Monoclinic MgCdSeS from first principles

MgCdSeS was built from MgCdS2 (P3m1; itself made from CdS by substitution) by replacing 50% of the S by Se in an ordered pattern.

How was it computed?
Structure relaxed by PBEsol in our DFT code. Also run on that structure: the hybrid HSE06@PBE (GPAW). Relaxed separately: the machine-learned potential PET-OMAD-S.

Computing times, on virtual CPUs of a shared Intel Xeon (Granite Rapids) server
Method | k-points | One run
PBEsol (our DFT code) | 6×6×6 | 3.2 min on 1 CPU
r2SCAN (our DFT code) | 6×6×6 | 3.5 min on 1 CPU
HSE06@PBE (GPAW) | 3×3×3 | not given
PET-OMAD-S | n/a | under 1 s on 1 CPU
One run is the wall time to compute the 8-atom cell from scratch, at fixed geometry with those k-points, plus any analysis of its bands, orbitals and charges, which differs between methods.

The formation energy's elemental references include the S8 molecule.

Where are the atoms?
The crystal is monoclinic (Cm). Its primitive cell in fractional coordinates:
a, b, c = 4.17, 7.215, 7.916 Å; α, β, γ = 117.09°, 105.27°, 90°
Mg 0.5091 0.1648 0.0182
Mg 0.9951 0.6738 0.9901
Se 0.5534 0.5555 0.1069
Se 0.3186 0.9838 0.6372
S 0.0608 0.0594 0.1215
S 0.8118 0.4787 0.6235
Cd 0.7472 0.7424 0.4945
Cd 0.25 0.2542 0.5

Mg has 2 S at 2.47 and 2 Se at 2.57 Å.

What does the calculation predict?
Property | Method and value
Band gap (eV) | PBEsol gives 1.50, HSE06@PBE gives 2.51
Formation energy (eV/atom) | PBEsol gives −0.956, PET-OMAD-S gives −0.952
Volume per atom (Å³) | PBEsol gives 25.32, PET-OMAD-S gives 25.33
Mean static permittivity | PBEsol gives 8.5
Bulk modulus (GPa) | PBEsol gives 54, PET-OMAD-S gives 52
Harmonic-mean electron mass (m_e) | PBEsol gives 0.153

In PBEsol the gap is direct in this ordered cell; the valence edge is mainly Se p and S p.

What is known of its stability?
At 0 K, PBEsol finds no imaginary vibration at the zone centre. Its PBEsol energy of mixing from MgCdS2 and MgCdSe2 in the P3m1 structure is +6 meV/atom.